Relaxed structures: Ca3Ni2Zn2Sb4

In Ca3Ni2Zn2Sb4, one Zn atom in 6 was replaced by Al, Cu or Hg. All runs used one cell of 33 atoms, in which the atoms and the lattice relaxed.

Ca3Ni2Zn2Sb4 (P-3m1), relaxed in r2SCAN:
{"group": "P-3m1", "cell": {"a": 4.329, "c": 16.171}, "sites": [["Ca", "1a", 0, 0, 0], ["Ca", "2c", 0, 0, 0.2608], ["Ni", "2d", "1/3", "2/3", 0.8674], ["Sb", "2d", "1/3", "2/3", 0.1319], ["Sb", "2d", "1/3", "2/3", 0.6135], ["Zn", "2d", "1/3", "2/3", 0.4423]]}

Ca3Ni2Zn2Sb4 (P-3m1), relaxed in PBEsol:
{"group": "P-3m1", "cell": {"a": 4.297, "c": 15.921}, "sites": [["Ca", "1a", 0, 0, 0], ["Ca", "2c", 0, 0, 0.2592], ["Ni", "2d", "1/3", "2/3", 0.8676], ["Sb", "2d", "1/3", "2/3", 0.1311], ["Sb", "2d", "1/3", "2/3", 0.6152], ["Zn", "2d", "1/3", "2/3", 0.443]]}

Ca3Ni2Zn2Sb4 (P-3m1), relaxed in HSE06:
{"group": "P-3m1", "cell": {"a": 4.327, "c": 16.307}, "sites": [["Ca", "1a", 0, 0, 0], ["Ca", "2c", 0, 0, 0.2588], ["Ni", "2d", "1/3", "2/3", 0.8678], ["Sb", "2d", "1/3", "2/3", 0.1318], ["Sb", "2d", "1/3", "2/3", 0.6138], ["Zn", "2d", "1/3", "2/3", 0.4435]]}

Al substituting for Zn in Ca3Ni2Zn2Sb4 (P-3m1), 1 in 6, relaxed in r2SCAN:
{"group": "P31m", "cell": {"a": 7.506, "c": 16.201}, "sites": [["Al", "1a", 0, 0, 0.5569], ["Ca", "3c", 0, 0.6651, 0.7437], ["Ca", "3c", 0, 0.6667, 0.2586], ["Ca", "3c", 0, 0.6668, 0.0009], ["Ni", "1a", 0, 0, 0.1343], ["Ni", "2b", "1/3", "2/3", 0.1333], ["Ni", "3c", 0, 0.3333, 0.8682], ["Sb", "1a", 0, 0, 0.3892], ["Sb", "1a", 0, 0, 0.8689], ["Sb", "2b", "1/3", "2/3", 0.3839], ["Sb", "2b", "1/3", "2/3", 0.8695], ["Sb", "3c", 0, 0.3331, 0.1323], ["Sb", "3c", 0, 0.3331, 0.6136], ["Zn", "2b", "1/3", "2/3", 0.5542], ["Zn", "3c", 0, 0.3393, 0.439]]}

Al substituting for Zn in Ca3Ni2Zn2Sb4 (P-3m1), 1 in 6, relaxed in PBEsol:
{"group": "P31m", "cell": {"a": 7.454, "c": 15.932}, "sites": [["Al", "1a", 0, 0, 0.5574], ["Ca", "3c", 0, 0.6657, 0.7444], ["Ca", "3c", 0, 0.6668, 0.0009], ["Ca", "3c", 0, 0.6672, 0.2577], ["Ni", "1a", 0, 0, 0.1339], ["Ni", "2b", "1/3", "2/3", 0.1332], ["Ni", "3c", 0, 0.3334, 0.8685], ["Sb", "1a", 0, 0, 0.3871], ["Sb", "1a", 0, 0, 0.8696], ["Sb", "2b", "1/3", "2/3", 0.3816], ["Sb", "2b", "1/3", "2/3", 0.8701], ["Sb", "3c", 0, 0.3332, 0.1316], ["Sb", "3c", 0, 0.3349, 0.6156], ["Zn", "2b", "1/3", "2/3", 0.5532], ["Zn", "3c", 0, 0.3392, 0.4399]]}

Al substituting for Zn in Ca3Ni2Zn2Sb4 (P-3m1), 1 in 6, relaxed in HSE06:
{"group": "P31m", "cell": {"a": 7.511, "c": 16.279}, "sites": [["Al", "1a", 0, 0, 0.5568], ["Ca", "3c", 0, 0.6648, 0.7447], ["Ca", "3c", 0, 0.6667, 0.2576], ["Ca", "3c", 0, 0.6668, 0.0008], ["Ni", "1a", 0, 0, 0.1339], ["Ni", "2b", "1/3", "2/3", 0.1328], ["Ni", "3c", 0, 0.3333, 0.8687], ["Sb", "1a", 0, 0, 0.3895], ["Sb", "1a", 0, 0, 0.8686], ["Sb", "2b", "1/3", "2/3", 0.3835], ["Sb", "2b", "1/3", "2/3", 0.8694], ["Sb", "3c", 0, 0.3318, 0.6137], ["Sb", "3c", 0, 0.3331, 0.1324], ["Zn", "2b", "1/3", "2/3", 0.5543], ["Zn", "3c", 0, 0.3395, 0.4392]]}

Cu substituting for Zn in Ca3Ni2Zn2Sb4 (P-3m1), 1 in 6, relaxed in r2SCAN:
{"group": "P31m", "cell": {"a": 7.516, "c": 15.791}, "sites": [["Ca", "3c", 0, 0.6359, 0.2633], ["Ca", "3c", 0, 0.6612, 0.736], ["Ca", "3c", 0, 0.6618, 0.0002], ["Cu", "1a", 0, 0, 0.5351], ["Ni", "1a", 0, 0, 0.1843], ["Ni", "2b", "1/3", "2/3", 0.1364], ["Ni", "3c", 0, 0.3313, 0.8663], ["Sb", "1a", 0, 0, 0.3561], ["Sb", "1a", 0, 0, 0.8679], ["Sb", "2b", "1/3", "2/3", 0.3937], ["Sb", "2b", "1/3", "2/3", 0.8662], ["Sb", "3c", 0, 0.3127, 0.6075], ["Sb", "3c", 0, 0.3234, 0.1327], ["Zn", "2b", "1/3", "2/3", 0.5693], ["Zn", "3c", 0, 0.3134, 0.4359]]}

Cu substituting for Zn in Ca3Ni2Zn2Sb4 (P-3m1), 1 in 6, relaxed in PBEsol:
{"group": "P31m", "cell": {"a": 7.462, "c": 15.517}, "sites": [["Ca", "3c", 0, 0.6338, 0.2623], ["Ca", "3c", 0, 0.657, 0.7378], ["Ca", "3c", 0, 0.6616, 0.0001], ["Cu", "1a", 0, 0, 0.5291], ["Ni", "1a", 0, 0, 0.182], ["Ni", "2b", "1/3", "2/3", 0.1364], ["Ni", "3c", 0, 0.3311, 0.8664], ["Sb", "1a", 0, 0, 0.352], ["Sb", "1a", 0, 0, 0.8673], ["Sb", "2b", "1/3", "2/3", 0.3949], ["Sb", "2b", "1/3", "2/3", 0.8674], ["Sb", "3c", 0, 0.3068, 0.609], ["Sb", "3c", 0, 0.3225, 0.1314], ["Zn", "2b", "1/3", "2/3", 0.5727], ["Zn", "3c", 0, 0.3111, 0.4353]]}

Cu substituting for Zn in Ca3Ni2Zn2Sb4 (P-3m1), 1 in 6, relaxed in HSE06:
{"group": "P31m", "cell": {"a": 7.533, "c": 15.817}, "sites": [["Ca", "3c", 0, 0.6349, 0.2622], ["Ca", "3c", 0, 0.6625, 0.7384], ["Ca", "3c", 0, 0.6627, 0.9992], ["Cu", "1a", 0, 0, 0.5363], ["Ni", "1a", 0, 0, 0.1852], ["Ni", "2b", "1/3", "2/3", 0.1363], ["Ni", "3c", 0, 0.3316, 0.8672], ["Sb", "1a", 0, 0, 0.3547], ["Sb", "1a", 0, 0, 0.8683], ["Sb", "2b", "1/3", "2/3", 0.3916], ["Sb", "2b", "1/3", "2/3", 0.8669], ["Sb", "3c", 0, 0.3127, 0.6076], ["Sb", "3c", 0, 0.3224, 0.1331], ["Zn", "2b", "1/3", "2/3", 0.568], ["Zn", "3c", 0, 0.315, 0.4356]]}

Hg substituting for Zn in Ca3Ni2Zn2Sb4 (P-3m1), 1 in 6, relaxed in r2SCAN:
{"group": "P31m", "cell": {"a": 7.519, "c": 16.262}, "sites": [["Ca", "3c", 0, 0.6658, 0.0006], ["Ca", "3c", 0, 0.6722, 0.259], ["Ca", "3c", 0, 0.6746, 0.743], ["Hg", "1a", 0, 0, 0.5824], ["Ni", "1a", 0, 0, 0.1319], ["Ni", "2b", "1/3", "2/3", 0.132], ["Ni", "3c", 0, 0.3337, 0.8685], ["Sb", "1a", 0, 0, 0.3902], ["Sb", "1a", 0, 0, 0.8708], ["Sb", "2b", "1/3", "2/3", 0.3809], ["Sb", "2b", "1/3", "2/3", 0.869], ["Sb", "3c", 0, 0.3339, 0.1311], ["Sb", "3c", 0, 0.3613, 0.6136], ["Zn", "2b", "1/3", "2/3", 0.5468], ["Zn", "3c", 0, 0.3355, 0.4401]]}

Hg substituting for Zn in Ca3Ni2Zn2Sb4 (P-3m1), 1 in 6, relaxed in PBEsol:
{"group": "P31m", "cell": {"a": 7.463, "c": 15.993}, "sites": [["Ca", "3c", 0, 0.6652, 0.0007], ["Ca", "3c", 0, 0.6731, 0.2577], ["Ca", "3c", 0, 0.6773, 0.7441], ["Hg", "1a", 0, 0, 0.5789], ["Ni", "1a", 0, 0, 0.1319], ["Ni", "2b", "1/3", "2/3", 0.1321], ["Ni", "3c", 0, 0.3338, 0.8688], ["Sb", "1a", 0, 0, 0.3901], ["Sb", "1a", 0, 0, 0.8727], ["Sb", "2b", "1/3", "2/3", 0.3783], ["Sb", "2b", "1/3", "2/3", 0.8692], ["Sb", "3c", 0, 0.3339, 0.1305], ["Sb", "3c", 0, 0.3622, 0.6156], ["Zn", "2b", "1/3", "2/3", 0.5457], ["Zn", "3c", 0, 0.3375, 0.4411]]}

Hg substituting for Zn in Ca3Ni2Zn2Sb4 (P-3m1), 1 in 6, relaxed in HSE06:
{"group": "P31m", "cell": {"a": 7.516, "c": 16.375}, "sites": [["Ca", "3c", 0, 0.666, 0.0005], ["Ca", "3c", 0, 0.6703, 0.2572], ["Ca", "3c", 0, 0.6738, 0.7447], ["Hg", "1a", 0, 0, 0.5736], ["Ni", "1a", 0, 0, 0.1317], ["Ni", "2b", "1/3", "2/3", 0.1317], ["Ni", "3c", 0, 0.3339, 0.869], ["Sb", "1a", 0, 0, 0.3879], ["Sb", "1a", 0, 0, 0.8708], ["Sb", "2b", "1/3", "2/3", 0.3818], ["Sb", "2b", "1/3", "2/3", 0.8692], ["Sb", "3c", 0, 0.3337, 0.1312], ["Sb", "3c", 0, 0.3583, 0.6145], ["Zn", "2b", "1/3", "2/3", 0.5475], ["Zn", "3c", 0, 0.3348, 0.4413]]}
